Hexagonal K3AgTe from first principles

This crystal was built from Cs3AgTe (P21/m) by replacing Cs by K.

Method
Our DFT code relaxed the cell in r2SCAN, with our DFT code's soft PAW datasets, plane waves to 500 eV, Gaussian smearing of 0.1 eV. A copy was also relaxed with the hybrid HSE06 (our DFT code), PBEsol (our DFT code) and the machine-learned potential SevenNet-l3i5.

Computing times, on virtual CPUs of a shared AMD EPYC server
Method | k-points | One run
r2SCAN (our DFT code) | 4×6×4 | 56 s on 1 CPU
PBEsol (our DFT code) | 4×6×4 | 32 s on 1 CPU
revTPSS (VASP) | 4×6×4 | not given
HSE06 (our DFT code) | 4×6×4 | 33 s on 8 CPUs
SevenNet-l3i5 | n/a | under 1 s on 1 CPU
One run is the wall time to compute the 10-atom cell from scratch, at fixed geometry with those k-points, plus any analysis of its bands, orbitals and charges, which differs between methods.

HSE06 tends to make a metal's bands too wide and its moments too large, so a GGA is often nearer to measurement. The density of states is a broadened average over interpolated bands, and can be 20% or more from the value at the Fermi level itself.

Structure
The crystal is hexagonal (P63/m). Its primitive cell in extended XYZ format, in Å:
10
Lattice="0 4.6577 -8.0674 -5.2686 0 0 0 4.6577 8.0674" pbc="T T T"
Ag -3.951 2.329 4.034
Ag -1.317 2.329 4.034
Te -3.951 6.987 1.345
Te -1.317 2.329 -1.345
K -3.951 1.286 0.889
K -1.317 8.029 -0.889
K -3.951 5.573 4.703
K -1.317 3.742 -4.703
K -3.951 4.785 -1.559
K -1.317 4.531 1.559

Properties
Property | r2SCAN | HSE06 | PBEsol | SevenNet-l3i5
Formation energy (eV/atom) | −0.669 | −0.614 | −0.517 | −0.675
Volume per atom (Å³) | 39.59 | 40.87 | 38.44 | 40.10
Bulk modulus (GPa) | n/a | n/a | 16 | n/a
Density of states at E_F (states/eV per atom) | 0.43 | 0.33 | 0.40 | n/a
Highest phonon at Γ (cm⁻¹) | 216 | 210 | 226 | 184

It has no band gap in r2SCAN. It has none in HSE06 either. With 5×8×5 k-points in place of 4×6×4, r2SCAN gives a density of states at E_F of 0.26 states/eV per atom.

Stability
At 0 K, r2SCAN finds a vibration that is very soft or unstable.